Crystal record: Ca4Ir2PdPtN4 (Fmmm)

Ca4Ir2PdPtN4 was built from Ca2IrPtN2 (Pmmm) by replacing 50% of the Pt by Pd in an ordered pattern.

Method
The geometry is from r2SCAN (VASP, 520 eV cutoff) under symmetry constraints. Values from PBEsol (VASP) and the machine-learned potential PET-OMat-S follow a separate relaxation.

Computing times, on virtual CPUs of a shared Intel Xeon server
Method | k-points | One run
r2SCAN (VASP) | 6×6×6 | not given
r2SCAN (GPAW) | 6×6×6 | 41 min on 8 CPUs
PBEsol (VASP) | 6×6×6 | not given
mBEEF (VASP) | 6×6×6 | not given
PET-OMat-S | n/a | under 1 s on 1 CPU
One run is the wall time to compute the 12-atom cell from scratch, at fixed geometry with those k-points, plus any analysis of its bands, orbitals and charges, which differs between methods.

The density of states is a broadened average over interpolated bands, and can be 20% or more from the value at the Fermi level itself.

Structure
data_Ca4Ir2PdPtN4
_symmetry_space_group_name_H-M 'Fmmm'
_symmetry_Int_Tables_number 69
_cell_length_a 7.428
_cell_length_b 7.621
_cell_length_c 14.239
_cell_angle_alpha 90
_cell_angle_beta 90
_cell_angle_gamma 90
loop_
_atom_site_label
_atom_site_fract_x
_atom_site_fract_y
_atom_site_fract_z
N1 0 0.2488 0
N2 0.25 0 0.25
Ca1 0.25 0.25 0.1249
Ir1 0 0 0.2512
Pd1 0 0 0.5
Pt1 0 0 0

Properties
Formation energy (eV/atom): r2SCAN gives −0.766, PBEsol gives −0.696, PET-OMat-S gives −0.672
Volume per atom (Å³): r2SCAN gives 16.79, PBEsol gives 16.35, PET-OMat-S gives 17.07
Bulk modulus (GPa): PET-OMat-S gives 107
Density of states within 0.4 eV of E_F (states/eV per atom): r2SCAN gives 0.33, PBEsol gives 0.37

It has no band gap in r2SCAN.

Stability
At 0 K, PET-OMat-S finds no imaginary vibration in a supercell of 48 atoms.